Cd6STe5 (C222)

The starting structure is that of CdTe (F-43m), with 1/6 of the Te replaced by S in one ordered arrangement.

Method
The geometry is from r2SCAN (our DFT code, 500 eV cutoff) under symmetry constraints. Single-point runs followed with the hybrid HSE06 (VASP).

Computing times, on virtual CPUs of a shared AMD EPYC server
Method | k-points | One run
r2SCAN (our DFT code) | 4×4×4 | 80 s on 2 CPUs
r2SCAN+rVV10 (our DFT code) | 4×4×4 | 38 s on 2 CPUs
r2SCAN-L (VASP) | 4×4×4 | not given
r2SCANh (VASP) | 2×2×2 | not given
HSE06 (VASP) | 2×2×2 | not given
One run is the wall time to compute the 12-atom cell from scratch, at fixed geometry with those k-points, plus any analysis of its bands, orbitals and charges, which differs between methods.

Spin-orbit coupling is left out of the properties listed below, though the crystal holds Te. The formation energy's elemental references include the S8 molecule. For the thermal conductivity, force constants were fitted to randomly displaced supercells, with k-meshes of their own, for the phonons' Boltzmann equation with three-phonon, four-phonon and isotope scattering. The crystal is perfect, ordered and at its 0 K volume, and conduction and scattering by electrons are left out. With r2SCAN or PBEsol, half of about 90 measured crystals came within a fifth and nine in ten within a factor of 2, not counting the softest and most anharmonic, for which no value is given. Heat that tunnels between modes is added, by Wigner's formula. A random alloy can conduct several times less than an ordered one, and tens of times less if its masses differ widely. A learned potential lacks long-range dipole forces, and is typically 10 to 25% from DFT.

Properties
Method | Band gap (eV) | Formation energy (eV/atom) | Volume per atom (Å³) | Mean lattice thermal conductivity at 300 K (W/(m K))
r2SCAN | 1.10 | −0.595 | 33.40 | 3.88
HSE06 | 1.48 | n/a | n/a | n/a

In r2SCAN the gap is direct; the valence edge is mainly Te p; the conduction edge is mainly Cd s and Te s. LDA in the program VASP disagrees on the band gap, giving 0.40 eV. Local-orbital LDA in the program CP2K disagrees on the band gap, giving 0.58 eV.

Stability
At 0 K, r2SCAN finds no imaginary vibration at the zone centre.

Structure
The crystal is orthorhombic (C222). Its primitive cell in extended XYZ format, in Å:
12
Lattice="3.2248 -9.6413 0 3.2248 9.6413 0 0 0 6.4464" pbc="T T T"
S 0 0 0
Cd 1.519 1.478 4.957
Cd 4.931 1.478 1.489
Cd 1.612 -4.821 4.779
Cd 1.612 4.821 1.667
Cd 4.931 -1.478 4.957
Cd 1.519 -1.478 1.489
Te 3.225 -3.179 0
Te 3.225 6.525 3.223
Te 3.225 0 3.223
Te 3.225 3.179 0
Te 3.225 -6.525 3.223